Crystal record: VPb2 (Fddd)

VPb2 was built from TaSn2 (Fddd) by replacing Sn by Pb, then replacing Ta by V.

How was it computed?
VASP relaxed the cell in r2SCAN, with PBE PAW potentials (V_sv, Pb_d), a 500 eV cutoff, Gaussian smearing of 0.1 eV. A copy was also relaxed with PBEsol (VASP) and the machine-learned potential SevenNet-l3i5.

Computing times, on virtual CPUs of a shared Intel Xeon server
Method | k-points | One run
r2SCAN (VASP) | 7×7×7 | 2.7 min on 16 CPUs
PBEsol (VASP) | 7×7×7 | 2.7 min on 12 CPUs
SevenNet-l3i5 | n/a | under 1 s on 1 CPU
One run is the wall time to compute the 12-atom cell from scratch, at fixed geometry with those k-points, plus any analysis of its bands, orbitals and charges, which differs between methods.

The density of states is a broadened average over interpolated bands, and can be 20% or more from the value at the Fermi level itself.

Where are the atoms?
Orthorhombic, Fddd (No. 70, origin choice 1), with a = 5.704 Å, b = 9.697 Å, c = 19.313 Å
Pb 16f (0, 0.334, 0), 16g (0, 0, 0.0844)
V 16g (0, 0, 0.3719)

What does the calculation predict?
Property | r2SCAN | PBEsol | SevenNet-l3i5
Formation energy (eV/atom) | 0.213 | 0.219 | 0.278
Volume per atom (Å³) | 22.25 | 21.60 | 22.56
Bulk modulus (GPa) | n/a | n/a | 72
Density of states within 0.4 eV of E_F (states/eV per atom) | 0.73 | 0.79 | n/a

It has no band gap in r2SCAN, and the states at the Fermi level are mainly V d.

What is known of its stability?
At 0 K, SevenNet-l3i5 finds no imaginary vibration in a supercell of 48 atoms. In r2SCAN it is unstable against its elements.